Relaxed structures: CdZn3S4

In CdZn3S4, one Cd atom in 4 was replaced by In, Sb or Bi. All runs used one cell of 32 atoms, in which the atoms and the lattice relaxed.

In substituting for Cd in CdZn3S4 (P-43m), 1 in 4, relaxed in PBEsol (VASP):
{"group": "I-43m", "cell": {"a": 11.006}, "sites": [["Cd", "6b", 0, 0, 0.5], ["In", "2a", 0, 0, 0], ["S", "8c", 0.1328, 0.1328, 0.8672], ["S", "24g", 0.1311, 0.1311, 0.3688], ["Zn", "24g", 0.0013, 0.2513, 0.2513]]}

Sb substituting for Cd in CdZn3S4 (P-43m), 1 in 4, spin-polarized, relaxed in PBEsol (VASP):
{"group": "I-43m", "cell": {"a": 11.027}, "sites": [["Cd", "6b", 0, 0, 0.5], ["S", "8c", 0.1404, 0.1404, 0.8596], ["S", "24g", 0.1302, 0.1302, 0.3685], ["Sb", "2a", 0, 0, 0], ["Zn", "24g", 0.0012, 0.2526, 0.2526]]}

Bi substituting for Cd in CdZn3S4 (P-43m), 1 in 4, spin-polarized, relaxed in PBEsol (VASP):
{"group": "I-43m", "cell": {"a": 11.05}, "sites": [["Bi", "2a", 0, 0, 0], ["Cd", "6b", 0, 0, 0.5], ["S", "8c", 0.1417, 0.1417, 0.8582], ["S", "24g", 0.13, 0.13, 0.3684], ["Zn", "24g", 0.0014, 0.2533, 0.2533]]}
